Relaxed structures from a DFT study of F on S's site in WS2 (P63/mmc)

They can include metastable forms and reference structures, such as a clean host or a free molecule. Learned potentials proposed many of the starting structures, and made any amorphous part.

A periodic cell (FS35W18, charge +1), relaxed in r2SCAN+rVV10:
54
Lattice="9.5115 0 0 4.7557 8.2372 0 0 0 12.4942" pbc="T T T"
S 1.59 0.913 1.562
S 4.759 0.913 1.565
S 7.928 0.913 1.562
S 3.174 3.66 1.564
S 6.344 3.66 1.564
S 9.514 3.661 1.562
S 4.76 6.406 1.564
S 7.93 6.406 1.565
S 11.099 6.406 1.565
W 3.168 1.824 3.12
W 6.339 1.823 3.121
W 9.509 1.824 3.117
W 4.753 4.569 3.122
W 7.924 4.569 3.121
W 11.093 4.569 3.121
W 6.338 7.315 3.121
W 9.509 7.315 3.123
W 12.679 7.315 3.121
S 1.587 0.916 4.676
S 4.759 0.915 4.679
S 7.932 0.915 4.676
S 3.174 3.659 4.678
S 6.345 3.658 4.678
S 9.515 3.657 4.677
S 4.759 6.406 4.678
S 7.929 6.405 4.679
S 11.101 6.405 4.679
S 3.139 1.824 7.799
S 6.367 1.826 7.798
S 7.94 4.548 7.792
S 11.079 4.548 7.796
S 4.756 4.574 7.819
S 6.325 7.343 7.792
S 9.509 7.318 7.773
S 12.695 7.34 7.797
F 9.509 1.822 8.133
W 4.758 0.916 9.331
W 7.931 6.408 9.336
W 11.1 6.405 9.332
W 1.59 0.911 9.38
W 7.925 0.911 9.377
W 3.157 3.652 9.365
W 6.369 3.653 9.364
W 9.513 3.663 9.38
W 4.763 6.432 9.364
S 3.168 1.804 10.919
S 6.338 1.801 10.916
S 9.507 1.824 10.919
S 4.76 4.574 10.912
S 7.949 4.589 10.92
S 11.075 4.582 10.919
S 6.369 7.329 10.92
S 9.51 7.317 10.892
S 12.656 7.327 10.917

A periodic cell (FS35W18, charge -1), relaxed in r2SCAN+rVV10:
54
Lattice="9.5115 0 0 4.7557 8.2372 0 0 0 12.4942" pbc="T T T"
S 1.591 0.924 1.566
S 4.76 0.924 1.57
S 7.929 0.924 1.567
S 3.176 3.669 1.569
S 6.343 3.668 1.569
S 9.515 3.668 1.564
S 4.759 6.414 1.569
S 7.931 6.417 1.569
S 11.099 6.417 1.568
W 3.168 1.834 3.129
W 6.34 1.833 3.129
W 9.51 1.833 3.124
W 4.754 4.58 3.131
W 7.925 4.578 3.126
W 11.093 4.579 3.125
W 6.339 7.327 3.127
W 9.509 7.326 3.129
W 12.68 7.327 3.127
S 1.587 0.925 4.687
S 4.76 0.924 4.688
S 7.933 0.924 4.687
S 3.171 3.67 4.688
S 6.348 3.669 4.688
S 9.516 3.668 4.686
S 4.759 6.417 4.687
S 7.929 6.414 4.686
S 11.1 6.413 4.687
F 9.491 1.293 7.786
S 3.126 1.863 7.776
S 6.377 1.853 7.779
S 11.038 4.513 7.845
S 4.756 4.573 7.816
S 6.342 7.313 7.8
S 9.507 7.303 7.794
S 12.671 7.284 7.798
S 7.995 4.518 7.855
W 4.759 0.923 9.311
W 7.997 0.924 9.303
W 1.524 0.951 9.315
W 3.166 3.678 9.372
W 6.361 3.678 9.368
W 4.762 6.418 9.359
W 7.927 6.416 9.376
W 11.101 6.407 9.369
W 9.52 3.717 9.522
S 3.144 1.799 10.873
S 6.368 1.798 10.866
S 9.5 1.828 10.92
S 4.76 4.58 10.927
S 6.343 7.381 10.898
S 9.51 7.357 10.899
S 12.684 7.369 10.899
S 7.881 4.62 10.977
S 11.141 4.618 10.981

A periodic cell (FS35W18, atomic moments summing to 0.9 μB), relaxed in r2SCAN+rVV10:
54
Lattice="9.5115 0 0 4.7557 8.2372 0 0 0 12.4942" pbc="T T T"
S 1.59 0.92 1.562
S 4.759 0.921 1.565
S 7.929 0.92 1.562
S 3.174 3.666 1.564
S 6.343 3.666 1.565
S 9.515 3.667 1.56
S 4.759 6.411 1.564
S 7.93 6.414 1.565
S 11.099 6.414 1.564
W 3.168 1.83 3.122
W 6.339 1.83 3.122
W 9.509 1.83 3.117
W 4.753 4.575 3.123
W 7.924 4.575 3.121
W 11.093 4.576 3.12
W 6.338 7.322 3.122
W 9.509 7.322 3.123
W 12.679 7.322 3.121
S 1.586 0.922 4.678
S 4.76 0.921 4.681
S 7.933 0.921 4.678
S 3.172 3.666 4.68
S 6.346 3.665 4.68
S 9.515 3.664 4.678
S 4.759 6.412 4.679
S 7.929 6.411 4.68
S 11.101 6.411 4.68
S 3.137 1.84 7.785
S 6.371 1.835 7.788
S 7.967 4.54 7.828
S 11.057 4.539 7.829
S 4.756 4.572 7.817
S 6.335 7.312 7.79
S 9.506 7.31 7.794
S 12.681 7.305 7.794
F 9.51 1.475 7.979
W 1.572 0.906 9.34
W 4.758 0.923 9.324
W 7.951 0.902 9.338
W 3.16 3.661 9.364
W 6.367 3.661 9.363
W 4.762 6.424 9.364
W 7.92 6.415 9.364
W 11.107 6.412 9.358
W 9.514 3.75 9.478
S 3.154 1.802 10.894
S 6.355 1.799 10.89
S 9.508 1.839 10.883
S 4.759 4.571 10.913
S 9.508 7.341 10.901
S 12.674 7.347 10.916
S 6.349 7.352 10.918
S 7.891 4.62 10.969
S 11.132 4.615 10.968

A periodic cell (FS35W18, charge -1), relaxed in r2SCAN+rVV10:
54
Lattice="9.5115 0 0 4.7557 8.2372 0 0 0 12.4942" pbc="T T T"
S 1.602 0.91 1.573
S 4.771 0.911 1.575
S 7.941 0.912 1.571
S 3.187 3.658 1.576
S 6.355 3.659 1.576
S 9.525 3.657 1.573
S 4.773 6.401 1.577
S 7.941 6.403 1.577
S 11.111 6.403 1.574
W 3.179 1.821 3.134
W 6.351 1.821 3.133
W 9.523 1.821 3.131
W 4.765 4.566 3.138
W 7.936 4.566 3.135
W 11.104 4.567 3.133
W 6.351 7.316 3.135
W 9.522 7.312 3.134
W 12.691 7.314 3.133
S 1.599 0.913 4.693
S 4.772 0.911 4.693
S 7.944 0.912 4.692
S 3.183 3.656 4.696
S 6.358 3.653 4.696
S 9.528 3.653 4.695
S 4.769 6.405 4.694
S 7.942 6.402 4.694
S 11.114 6.403 4.692
F 10.026 1.929 7.648
S 3.195 1.862 7.807
S 6.4 1.868 7.844
S 7.92 4.536 7.793
S 4.75 4.618 7.829
S 11.058 4.591 7.82
S 6.305 7.368 7.791
S 9.532 7.364 7.787
S 12.691 7.437 7.854
W 1.501 1.01 9.294
W 9.468 3.568 9.338
W 7.948 6.449 9.323
W 4.768 0.943 9.367
W 3.158 3.697 9.359
W 6.338 3.687 9.393
W 4.745 6.463 9.374
W 11.088 6.454 9.372
W 7.916 0.989 9.497
S 3.108 1.837 10.881
S 4.734 4.617 10.921
S 7.975 4.607 10.886
S 11.027 4.568 10.882
S 9.491 7.345 10.91
S 6.359 7.406 10.87
S 9.518 1.847 10.977
S 6.292 1.863 10.984
S 12.66 7.335 10.963

A periodic cell (FS75W38, charge +1), relaxed in r2SCAN+rVV10:
114
Lattice="-11.0967 -8.2372 0 -12.6819 5.4914 0 -6.341 0 -12.4942" pbc="T T T"
S -15.852 -7.322 -10.936
S -23.779 -4.576 -10.932
S -20.609 -4.576 -10.934
S -17.438 -4.575 -10.936
S -14.268 -4.576 -10.934
S -25.364 -1.83 -10.933
S -22.194 -1.83 -10.933
S -19.023 -1.83 -10.934
S -15.853 -1.831 -10.933
S -12.683 -1.831 -10.933
S -9.512 -1.831 -10.933
S -23.779 0.915 -10.934
S -20.609 0.915 -10.934
S -17.438 0.915 -10.933
S -14.268 0.916 -10.933
S -11.097 0.915 -10.933
S -7.928 0.914 -10.936
S -19.024 3.661 -10.935
S -15.853 3.661 -10.933
W -17.437 -6.406 -9.378
W -14.268 -6.406 -9.372
W -25.364 -3.66 -9.372
W -22.193 -3.66 -9.372
W -19.022 -3.661 -9.373
W -15.852 -3.661 -9.372
W -12.682 -3.661 -9.372
W -23.779 -0.914 -9.372
W -20.608 -0.915 -9.372
W -17.437 -0.915 -9.372
W -14.267 -0.915 -9.372
W -11.096 -0.915 -9.372
W -7.926 -0.914 -9.373
W -22.193 1.831 -9.372
W -19.023 1.832 -9.373
W -15.853 1.831 -9.372
W -12.682 1.831 -9.371
W -9.51 1.831 -9.372
W -17.438 4.578 -9.373
S -15.857 -7.32 -7.812
S -20.608 -4.576 -7.812
S -17.438 -4.58 -7.813
S -14.268 -4.577 -7.811
S -11.097 -4.576 -7.811
S -25.365 -1.83 -7.811
S -22.194 -1.83 -7.811
S -19.023 -1.831 -7.811
S -15.853 -1.831 -7.811
S -12.682 -1.83 -7.811
S -9.511 -1.83 -7.811
S -20.608 0.915 -7.811
S -17.438 0.915 -7.811
S -14.268 0.916 -7.811
S -11.096 0.915 -7.811
S -7.923 0.917 -7.812
S -19.023 3.662 -7.812
S -15.854 3.662 -7.811
S -12.682 3.662 -7.811
S -14.304 -6.414 -4.687
S -11.098 -6.411 -4.701
S -22.173 -3.671 -4.695
S -18.999 -3.689 -4.688
S -15.878 -3.69 -4.689
S -12.702 -3.674 -4.693
S -9.516 -3.658 -4.7
S -20.605 -0.913 -4.702
S -17.441 -0.909 -4.703
S -14.274 -0.919 -4.705
S -11.102 -0.92 -4.703
S -7.917 -0.88 -4.688
S -4.77 -0.877 -4.688
S -15.854 1.838 -4.705
S -12.676 1.828 -4.705
S -9.475 1.822 -4.69
S -19.025 1.854 -4.694
S -14.261 4.576 -4.703
F -17.441 -6.411 -4.35
W -12.687 -7.324 -3.142
W -20.585 -4.592 -3.126
W -17.438 -4.576 -3.097
W -14.294 -4.591 -3.125
W -11.104 -4.581 -3.139
W -7.929 -4.571 -3.139
W -22.188 -1.834 -3.14
W -19.021 -1.834 -3.143
W -15.86 -1.835 -3.144
W -12.694 -1.836 -3.141
W -9.512 -1.826 -3.142
W -6.343 -1.801 -3.125
W -17.438 0.926 -3.141
W -14.269 0.916 -3.145
W -11.092 0.912 -3.144
W -7.925 0.916 -3.097
W -4.757 0.918 -3.095
W -15.854 3.669 -3.144
W -12.674 3.654 -3.142
S -14.267 -6.426 -1.558
S -11.096 -6.412 -1.578
S -22.183 -3.666 -1.577
S -19.007 -3.652 -1.56
S -15.87 -3.651 -1.558
S -12.692 -3.666 -1.577
S -9.516 -3.658 -1.579
S -6.342 -3.65 -1.577
S -20.604 -0.912 -1.578
S -17.44 -0.908 -1.58
S -14.275 -0.914 -1.581
S -11.104 -0.919 -1.58
S -7.944 -0.904 -1.56
S -4.74 -0.904 -1.561
S -15.85 1.837 -1.581
S -12.679 1.825 -1.58
S -9.511 1.81 -1.56
S -6.342 1.832 -1.553
S -14.26 4.573 -1.581

A periodic cell (FS75W38, charge -1), relaxed in r2SCAN+rVV10:
114
Lattice="-11.0967 -8.2372 0 -12.6819 5.4914 0 -6.341 0 -12.4942" pbc="T T T"
S -15.853 -7.322 -10.939
S -23.778 -4.578 -10.939
S -20.606 -4.578 -10.936
S -17.437 -4.576 -10.936
S -14.268 -4.577 -10.935
S -25.365 -1.829 -10.935
S -22.194 -1.829 -10.935
S -19.022 -1.831 -10.935
S -15.853 -1.831 -10.936
S -12.683 -1.831 -10.938
S -9.512 -1.83 -10.939
S -23.78 0.915 -10.936
S -20.608 0.915 -10.937
S -17.437 0.915 -10.937
S -14.267 0.916 -10.937
S -11.097 0.915 -10.937
S -7.928 0.915 -10.939
S -19.024 3.661 -10.938
S -15.854 3.659 -10.937
W -17.438 -6.408 -9.377
W -14.27 -6.408 -9.375
W -25.364 -3.662 -9.377
W -22.192 -3.662 -9.376
W -19.021 -3.662 -9.374
W -15.853 -3.662 -9.373
W -12.683 -3.661 -9.374
W -23.779 -0.915 -9.374
W -20.607 -0.915 -9.374
W -17.437 -0.915 -9.375
W -14.267 -0.915 -9.375
W -11.097 -0.916 -9.376
W -7.927 -0.914 -9.377
W -22.193 1.831 -9.376
W -19.023 1.832 -9.376
W -15.852 1.83 -9.375
W -12.682 1.829 -9.375
W -9.51 1.83 -9.375
W -17.439 4.578 -9.376
S -15.857 -7.321 -7.812
S -20.606 -4.577 -7.812
S -17.438 -4.582 -7.81
S -14.269 -4.577 -7.812
S -11.097 -4.576 -7.814
S -25.366 -1.831 -7.814
S -22.193 -1.831 -7.814
S -19.021 -1.832 -7.812
S -15.853 -1.832 -7.813
S -12.683 -1.83 -7.814
S -9.511 -1.83 -7.815
S -20.607 0.916 -7.814
S -17.438 0.916 -7.814
S -14.267 0.915 -7.813
S -11.096 0.915 -7.814
S -7.923 0.916 -7.813
S -19.024 3.663 -7.815
S -15.853 3.662 -7.815
S -12.681 3.661 -7.816
S -14.334 -6.384 -4.714
S -11.112 -6.413 -4.707
S -22.17 -3.668 -4.697
S -12.708 -3.673 -4.689
S -9.516 -3.677 -4.709
S -20.604 -0.933 -4.694
S -17.441 -0.93 -4.672
S -14.277 -0.935 -4.7
S -11.096 -0.929 -4.716
S -7.929 -0.929 -4.707
S -4.761 -0.918 -4.703
F -6.363 1.316 -4.705
S -19.023 1.822 -4.701
S -15.853 1.815 -4.709
S -12.669 1.824 -4.714
S -9.45 1.851 -4.717
S -14.272 4.568 -4.722
S -18.955 -3.719 -4.645
S -15.917 -3.717 -4.646
W -12.714 -7.332 -3.166
W -9.518 -1.845 -3.151
W -11.069 0.906 -3.169
W -7.852 0.93 -3.181
W -4.836 0.942 -3.175
W -15.847 3.65 -3.154
W -12.678 3.659 -3.156
W -20.583 -4.575 -3.122
W -14.297 -4.574 -3.116
W -11.105 -4.583 -3.145
W -7.93 -4.582 -3.141
W -22.203 -1.836 -3.141
W -19.032 -1.835 -3.109
W -15.848 -1.832 -3.109
W -12.682 -1.833 -3.142
W -6.344 -1.833 -3.149
W -17.437 0.916 -3.133
W -14.26 0.908 -3.15
W -17.434 -4.549 -2.974
S -14.315 -6.444 -1.603
S -11.129 -6.42 -1.595
S -22.2 -3.67 -1.584
S -12.682 -3.666 -1.578
S -9.517 -3.667 -1.583
S -6.344 -3.655 -1.578
S -20.628 -0.91 -1.571
S -17.441 -0.904 -1.563
S -14.253 -0.903 -1.573
S -11.089 -0.91 -1.594
S -7.93 -0.885 -1.606
S -4.752 -0.884 -1.608
S -15.842 1.831 -1.583
S -12.657 1.825 -1.604
S -9.468 1.795 -1.609
S -14.271 4.575 -1.6
S -19.056 -3.632 -1.508
S -15.822 -3.627 -1.505
S -6.346 1.82 -1.548

A periodic cell (FS75W38, atomic moments summing to 0.9 μB), relaxed in r2SCAN+rVV10:
114
Lattice="-11.0967 -8.2372 0 -12.6819 5.4914 0 -6.341 0 -12.4942" pbc="T T T"
S -15.852 -7.322 -10.936
S -23.779 -4.577 -10.934
S -20.607 -4.577 -10.933
S -17.438 -4.576 -10.935
S -14.268 -4.577 -10.933
S -25.364 -1.829 -10.931
S -22.194 -1.829 -10.931
S -19.023 -1.831 -10.933
S -15.853 -1.831 -10.934
S -12.683 -1.831 -10.934
S -9.512 -1.831 -10.934
S -23.78 0.915 -10.933
S -20.609 0.915 -10.934
S -17.438 0.915 -10.934
S -14.267 0.915 -10.934
S -11.097 0.915 -10.934
S -7.928 0.914 -10.936
S -19.024 3.661 -10.935
S -15.853 3.66 -10.933
W -17.438 -6.407 -9.376
W -14.269 -6.406 -9.371
W -25.364 -3.66 -9.372
W -22.192 -3.661 -9.372
W -19.021 -3.661 -9.372
W -15.853 -3.661 -9.371
W -12.683 -3.661 -9.371
W -23.778 -0.914 -9.37
W -20.607 -0.915 -9.371
W -17.437 -0.915 -9.372
W -14.267 -0.915 -9.372
W -11.096 -0.915 -9.373
W -7.926 -0.914 -9.373
W -22.193 1.831 -9.372
W -19.022 1.832 -9.373
W -15.852 1.831 -9.372
W -12.681 1.831 -9.372
W -9.51 1.83 -9.371
W -17.438 4.577 -9.373
S -15.857 -7.321 -7.81
S -20.607 -4.577 -7.81
S -17.438 -4.581 -7.809
S -14.269 -4.576 -7.809
S -11.097 -4.576 -7.81
S -25.365 -1.83 -7.81
S -22.193 -1.831 -7.81
S -19.022 -1.832 -7.81
S -15.853 -1.832 -7.81
S -12.683 -1.83 -7.81
S -9.512 -1.83 -7.811
S -20.608 0.915 -7.811
S -17.438 0.915 -7.81
S -14.267 0.915 -7.811
S -11.096 0.915 -7.81
S -7.923 0.916 -7.811
S -19.023 3.662 -7.812
S -15.853 3.662 -7.811
S -12.682 3.661 -7.811
S -14.314 -6.405 -4.704
S -11.104 -6.415 -4.706
S -22.172 -3.671 -4.696
S -18.98 -3.697 -4.663
S -15.898 -3.696 -4.664
S -12.704 -3.674 -4.693
S -9.517 -3.671 -4.705
S -20.606 -0.924 -4.698
S -17.44 -0.924 -4.684
S -14.273 -0.926 -4.703
S -11.098 -0.926 -4.709
S -7.926 -0.924 -4.706
S -4.762 -0.92 -4.705
S -19.024 1.83 -4.699
S -15.852 1.822 -4.706
S -12.672 1.825 -4.711
S -9.468 1.831 -4.707
S -14.267 4.569 -4.713
F -6.348 1.478 -4.507
W -12.701 -7.329 -3.156
W -11.079 0.909 -3.157
W -15.854 3.653 -3.151
W -12.678 3.655 -3.15
W -20.586 -4.589 -3.128
W -14.294 -4.589 -3.126
W -11.105 -4.585 -3.143
W -7.932 -4.58 -3.14
W -22.197 -1.835 -3.141
W -19.033 -1.831 -3.119
W -15.846 -1.829 -3.12
W -12.686 -1.835 -3.141
W -9.512 -1.84 -3.148
W -6.344 -1.83 -3.138
W -17.437 0.916 -3.136
W -14.26 0.912 -3.146
W -7.905 0.895 -3.147
W -4.781 0.898 -3.144
W -17.438 -4.497 -3.008
S -14.291 -6.44 -1.585
S -11.114 -6.418 -1.586
S -22.193 -3.671 -1.583
S -12.687 -3.669 -1.581
S -9.519 -3.665 -1.581
S -6.343 -3.66 -1.576
S -20.623 -0.908 -1.571
S -17.44 -0.905 -1.568
S -14.257 -0.905 -1.574
S -11.095 -0.916 -1.587
S -7.936 -0.906 -1.579
S -4.746 -0.907 -1.581
S -15.845 1.83 -1.582
S -12.666 1.826 -1.591
S -9.488 1.798 -1.586
S -6.343 1.837 -1.596
S -14.266 4.572 -1.592
S -19.059 -3.626 -1.514
S -15.818 -3.624 -1.513

A periodic cell (FS35W18, charge -1), relaxed in r2SCAN+rVV10:
54
Lattice="9.5115 0 0 4.7557 8.2372 0 0 0 12.4942" pbc="T T T"
S 1.577 0.919 1.593
S 4.748 0.919 1.594
S 7.919 0.919 1.593
S 3.163 3.664 1.597
S 6.333 3.664 1.596
S 9.503 3.666 1.593
S 4.748 6.407 1.597
S 7.918 6.41 1.596
S 11.089 6.409 1.595
W 3.156 1.827 3.154
W 6.328 1.827 3.154
W 9.498 1.831 3.152
W 4.743 4.572 3.157
W 7.913 4.573 3.154
W 11.081 4.573 3.154
W 6.326 7.321 3.154
W 9.499 7.32 3.154
W 12.669 7.32 3.154
S 1.575 0.921 4.713
S 4.749 0.918 4.713
S 7.922 0.919 4.712
S 3.161 3.661 4.716
S 6.335 3.66 4.716
S 9.504 3.664 4.713
S 4.747 6.41 4.713
S 7.918 6.41 4.712
S 11.09 6.41 4.713
F 9.636 2.408 7.578
S 4.737 4.588 7.849
S 7.891 4.594 7.808
S 11.095 4.621 7.82
S 6.256 7.372 7.832
S 9.505 7.357 7.814
S 3.09 1.819 7.855
S 6.403 1.816 7.871
S 12.716 7.373 7.855
W 9.502 3.597 9.292
W 1.454 0.923 9.418
W 4.743 0.927 9.396
W 3.144 3.665 9.381
W 6.342 3.667 9.386
W 4.74 6.419 9.427
W 7.919 6.445 9.36
W 11.082 6.443 9.382
W 7.984 0.901 9.478
S 3.106 1.818 10.927
S 4.738 4.554 10.949
S 7.963 4.577 10.888
S 11.022 4.559 10.895
S 9.485 7.337 10.933
S 6.328 1.831 10.958
S 9.487 1.881 10.992
S 12.644 7.315 10.99
S 6.346 7.352 10.95

A periodic cell (FS35W18, charge +1), relaxed in HSE06:
54
Lattice="9.5115 0 0 4.7557 8.2372 0 0 0 12.4942" pbc="T T T"
S 1.589 0.912 1.572
S 4.758 0.912 1.575
S 7.927 0.912 1.572
S 3.173 3.659 1.574
S 6.343 3.659 1.574
S 9.513 3.66 1.572
S 4.758 6.405 1.574
S 7.929 6.405 1.576
S 11.098 6.405 1.575
W 3.168 1.824 3.12
W 6.339 1.823 3.121
W 9.509 1.824 3.117
W 4.753 4.569 3.122
W 7.924 4.569 3.121
W 11.094 4.569 3.121
W 6.338 7.316 3.121
W 9.509 7.315 3.123
W 12.68 7.315 3.121
S 1.586 0.915 4.665
S 4.758 0.914 4.668
S 7.931 0.914 4.666
S 3.172 3.658 4.668
S 6.344 3.657 4.668
S 9.514 3.656 4.667
S 4.758 6.405 4.668
S 7.928 6.404 4.669
S 11.1 6.404 4.669
S 3.141 1.825 7.809
S 6.368 1.827 7.809
S 7.941 4.549 7.802
S 11.08 4.549 7.806
S 4.757 4.574 7.829
S 6.326 7.344 7.803
S 9.511 7.319 7.783
S 12.696 7.341 7.808
F 9.511 1.823 8.143
W 4.758 0.916 9.332
W 7.931 6.407 9.336
W 11.1 6.405 9.332
W 1.59 0.911 9.38
W 7.925 0.911 9.378
W 3.157 3.652 9.365
W 6.369 3.653 9.364
W 9.513 3.663 9.38
W 4.763 6.432 9.364
S 3.17 1.805 10.909
S 6.339 1.802 10.906
S 9.508 1.825 10.909
S 4.761 4.575 10.902
S 7.951 4.59 10.91
S 11.076 4.583 10.909
S 6.37 7.33 10.91
S 9.511 7.318 10.882
S 12.657 7.328 10.907

A periodic cell (FS35W18, net moment 1 μB), relaxed in HSE06:
54
Lattice="9.5115 0 0 4.7557 8.2372 0 0 0 12.4942" pbc="T T T"
S 1.589 0.919 1.574
S 4.758 0.92 1.576
S 7.927 0.919 1.573
S 3.173 3.664 1.575
S 6.343 3.664 1.575
S 9.513 3.666 1.572
S 4.758 6.411 1.575
S 7.929 6.413 1.576
S 11.098 6.413 1.575
W 3.167 1.83 3.124
W 6.34 1.83 3.124
W 9.509 1.83 3.119
W 4.753 4.575 3.123
W 7.925 4.575 3.122
W 11.093 4.576 3.122
W 6.338 7.322 3.123
W 9.509 7.322 3.124
W 12.68 7.323 3.123
S 1.585 0.921 4.67
S 4.758 0.92 4.671
S 7.932 0.92 4.67
S 3.171 3.665 4.67
S 6.345 3.665 4.671
S 9.514 3.662 4.67
S 4.758 6.41 4.67
S 7.928 6.41 4.67
S 11.099 6.41 4.67
S 3.14 1.838 7.793
S 6.373 1.835 7.795
S 7.965 4.542 7.838
S 11.059 4.542 7.84
S 4.757 4.573 7.821
S 6.336 7.31 7.798
S 9.508 7.31 7.804
S 12.684 7.306 7.801
F 9.513 1.477 7.993
W 1.572 0.902 9.337
W 4.759 0.922 9.324
W 7.952 0.901 9.334
W 3.163 3.656 9.359
W 6.361 3.656 9.358
W 4.762 6.422 9.36
W 7.919 6.415 9.363
W 11.108 6.414 9.359
W 9.513 3.764 9.487
S 3.156 1.802 10.882
S 6.356 1.8 10.879
S 9.51 1.844 10.871
S 4.759 4.571 10.901
S 9.509 7.34 10.89
S 6.347 7.353 10.906
S 12.678 7.351 10.904
S 7.88 4.621 10.962
S 11.144 4.618 10.96

A periodic cell (FS35W18, charge -1), relaxed in HSE06:
54
Lattice="9.5115 0 0 4.7557 8.2372 0 0 0 12.4942" pbc="T T T"
S 1.589 0.923 1.577
S 4.758 0.923 1.58
S 7.928 0.923 1.577
S 3.174 3.668 1.579
S 6.341 3.667 1.58
S 9.514 3.667 1.574
S 4.758 6.413 1.579
S 7.93 6.416 1.579
S 11.098 6.416 1.579
W 3.168 1.834 3.129
W 6.34 1.833 3.129
W 9.51 1.834 3.124
W 4.754 4.58 3.131
W 7.925 4.578 3.126
W 11.094 4.579 3.125
W 6.339 7.327 3.127
W 9.51 7.326 3.129
W 12.68 7.327 3.127
S 1.586 0.924 4.676
S 4.758 0.923 4.678
S 7.932 0.923 4.677
S 3.17 3.669 4.678
S 6.346 3.668 4.678
S 9.514 3.667 4.676
S 4.758 6.416 4.676
S 7.928 6.413 4.676
S 11.099 6.412 4.676
F 9.492 1.294 7.796
S 3.127 1.864 7.786
S 6.379 1.854 7.79
S 4.757 4.574 7.826
S 6.343 7.314 7.811
S 9.508 7.303 7.804
S 12.673 7.285 7.808
S 7.996 4.519 7.865
S 11.039 4.514 7.855
W 4.759 0.922 9.311
W 7.997 0.924 9.303
W 1.524 0.951 9.315
W 3.166 3.678 9.372
W 6.361 3.678 9.368
W 4.762 6.418 9.359
W 7.927 6.415 9.376
W 11.101 6.407 9.369
W 9.52 3.717 9.522
S 3.146 1.8 10.863
S 6.369 1.799 10.856
S 9.501 1.829 10.91
S 4.761 4.581 10.917
S 6.344 7.382 10.888
S 9.511 7.358 10.889
S 12.685 7.37 10.889
S 7.883 4.621 10.967
S 11.142 4.619 10.971

A periodic cell (FS35W18, charge +1), relaxed in DD-RSH-CAM:
54
Lattice="9.5115 0 0 4.7557 8.2372 0 0 0 12.4942" pbc="T T T"
S 1.589 0.913 1.57
S 4.758 0.913 1.572
S 7.928 0.913 1.57
S 3.173 3.659 1.571
S 6.344 3.659 1.571
S 9.514 3.66 1.57
S 4.758 6.405 1.571
S 7.929 6.405 1.573
S 11.099 6.405 1.573
W 3.168 1.824 3.121
W 6.339 1.824 3.121
W 9.509 1.824 3.118
W 4.753 4.569 3.121
W 7.924 4.569 3.122
W 11.094 4.569 3.121
W 6.338 7.316 3.122
W 9.509 7.315 3.123
W 12.68 7.316 3.122
S 1.585 0.915 4.67
S 4.759 0.914 4.671
S 7.932 0.915 4.67
S 3.173 3.658 4.671
S 6.344 3.658 4.671
S 9.515 3.655 4.671
S 4.758 6.405 4.671
S 7.928 6.404 4.671
S 11.1 6.404 4.671
S 3.139 1.825 7.805
S 6.37 1.827 7.805
S 7.941 4.547 7.798
S 11.08 4.548 7.803
S 4.757 4.574 7.823
S 6.325 7.345 7.799
S 9.51 7.318 7.78
S 12.697 7.343 7.804
F 9.511 1.824 8.154
W 4.759 0.916 9.331
W 7.93 6.407 9.336
W 11.1 6.405 9.332
W 1.589 0.911 9.379
W 7.927 0.912 9.377
W 3.156 3.652 9.362
W 6.368 3.653 9.361
W 9.512 3.663 9.379
W 4.763 6.431 9.362
S 3.169 1.804 10.911
S 6.34 1.801 10.908
S 9.509 1.825 10.914
S 4.759 4.575 10.904
S 7.951 4.589 10.913
S 11.075 4.582 10.911
S 6.369 7.33 10.913
S 9.511 7.317 10.885
S 12.658 7.329 10.909

A periodic cell (FS35W18, net moment 1 μB), relaxed in DD-RSH-CAM:
54
Lattice="9.5115 0 0 4.7557 8.2372 0 0 0 12.4942" pbc="T T T"
S 1.589 0.92 1.571
S 4.758 0.92 1.573
S 7.928 0.92 1.571
S 3.173 3.665 1.573
S 6.343 3.665 1.573
S 9.514 3.666 1.569
S 4.758 6.411 1.573
S 7.929 6.413 1.574
S 11.098 6.413 1.574
W 3.167 1.83 3.124
W 6.34 1.83 3.124
W 9.509 1.831 3.119
W 4.753 4.575 3.123
W 7.925 4.575 3.122
W 11.093 4.576 3.122
W 6.338 7.323 3.123
W 9.509 7.323 3.124
W 12.68 7.323 3.123
S 1.585 0.921 4.673
S 4.759 0.92 4.674
S 7.932 0.921 4.673
S 3.171 3.666 4.673
S 6.345 3.665 4.673
S 9.514 3.663 4.673
S 4.758 6.411 4.673
S 7.929 6.41 4.673
S 11.1 6.41 4.673
S 3.139 1.837 7.79
S 6.373 1.834 7.791
S 7.965 4.541 7.835
S 11.058 4.541 7.837
S 4.756 4.573 7.819
S 6.335 7.31 7.795
S 9.507 7.309 7.8
S 12.684 7.306 7.798
F 9.512 1.474 8.004
W 1.571 0.902 9.336
W 4.758 0.922 9.322
W 7.952 0.902 9.333
W 3.163 3.656 9.358
W 6.361 3.656 9.357
W 4.762 6.422 9.36
W 7.919 6.415 9.362
W 11.109 6.414 9.358
W 9.513 3.765 9.488
S 3.155 1.801 10.883
S 6.356 1.798 10.88
S 9.51 1.844 10.873
S 4.759 4.571 10.903
S 9.509 7.34 10.891
S 6.348 7.354 10.907
S 12.678 7.351 10.906
S 7.88 4.622 10.964
S 11.144 4.618 10.963
